Relaxed structures: MoTe2

In MoTe2, one Mo atom in 8 was replaced by P, Ca or Y. All runs used one cell of 24 atoms, in which the atoms and the lattice relaxed.

MoTe2 (P63/mmc), relaxed in rev-vdW-DF2 (VASP):
{"group": "P6_3/mmc", "cell": {"a": 3.534, "c": 14.061}, "sites": [["Mo", "2d", "1/3", "2/3", 0.75], ["Te", "4f", "1/3", "2/3", 0.1209]]}

P substituting for Mo in MoTe2 (P63/mmc), 1 in 8, relaxed in rev-vdW-DF2 (VASP):
{"group": "Amm2", "cell": {"a": 13.906, "b": 7.144, "c": 12.371}, "sites": [["Mo", "2a", 0, 0, 0.827], ["Mo", "2b", 0.5, 0, 0.1619], ["Mo", "2b", 0.5, 0, 0.6616], ["Mo", "4d", 0, 0.2405, 0.0787], ["Mo", "4e", 0.5, 0.2496, 0.9129], ["P", "2a", 0, 0, 0.428], ["Te", "4c", 0.1286, 0, 0.6607], ["Te", "4c", 0.13, 0, 0.1654], ["Te", "4c", 0.3708, 0, 0.8287], ["Te", "4c", 0.3711, 0, 0.3291], ["Te", "8f", 0.1331, 0.2364, 0.912], ["Te", "8f", 0.37, 0.2498, 0.0791]]}

P substituting for Mo in MoTe2 (P63/mmc), 1 in 8, relaxed in r2SCAN+rVV10 (VASP):
{"group": "Amm2", "cell": {"a": 14.017, "b": 7.167, "c": 12.459}, "sites": [["Mo", "2a", 0, 0, 0.3378], ["Mo", "2a", 0, 0, 0.8376], ["Mo", "2b", 0.5, 0, 0.6699], ["Mo", "4d", 0, 0.2499, 0.5869], ["Mo", "4e", 0.5, 0.2446, 0.4216], ["P", "2b", 0.5, 0, 0.0742], ["Te", "4c", 0.1266, 0, 0.171], ["Te", "4c", 0.1268, 0, 0.6707], ["Te", "4c", 0.3727, 0, 0.3389], ["Te", "4c", 0.3738, 0, 0.8364], ["Te", "8f", 0.1273, 0.2499, 0.9207], ["Te", "8f", 0.3703, 0.2397, 0.5883]]}

Ca substituting for Mo in MoTe2 (P63/mmc), 1 in 8, spin-polarized, relaxed in rev-vdW-DF2 (VASP):
{"group": "P-6m2", "cell": {"a": 7.129, "c": 14.281}, "sites": [["Ca", "1a", 0, 0, 0], ["Mo", "1f", "2/3", "1/3", 0.5], ["Mo", "3j", 0.0581, 0.529, 0], ["Mo", "3k", 0.1671, 0.3343, 0.5], ["Te", "2g", 0, 0, 0.3742], ["Te", "2i", "2/3", "1/3", 0.109], ["Te", "6n", 0.1744, 0.3487, 0.1434], ["Te", "6n", 0.5004, 0.0007, 0.3736]]}

Y substituting for Mo in MoTe2 (P63/mmc), 1 in 8, relaxed in rev-vdW-DF2 (VASP):
{"group": "P-6m2", "cell": {"a": 7.17, "c": 14.006}, "sites": [["Mo", "1f", "2/3", "1/3", 0.5], ["Mo", "3j", 0.045, 0.5225, 0], ["Mo", "3k", 0.1671, 0.3342, 0.5], ["Te", "2g", 0, 0, 0.3724], ["Te", "2i", "2/3", "1/3", 0.1131], ["Te", "6n", 0.1738, 0.3476, 0.1419], ["Te", "6n", 0.5004, 0.0007, 0.3717], ["Y", "1a", 0, 0, 0]]}

Y substituting for Mo in MoTe2 (P63/mmc), 1 in 8, relaxed in r2SCAN+rVV10 (VASP):
{"group": "P-6m2", "cell": {"a": 7.217, "c": 14.122}, "sites": [["Mo", "1f", "2/3", "1/3", 0.5], ["Mo", "3j", 0.0404, 0.5202, 0], ["Mo", "3k", 0.167, 0.334, 0.5], ["Te", "2g", 0, 0, 0.3748], ["Te", "2i", "2/3", "1/3", 0.1128], ["Te", "6n", 0.1739, 0.3478, 0.1383], ["Te", "6n", 0.5002, 0.0003, 0.3743], ["Y", "1a", 0, 0, 0]]}
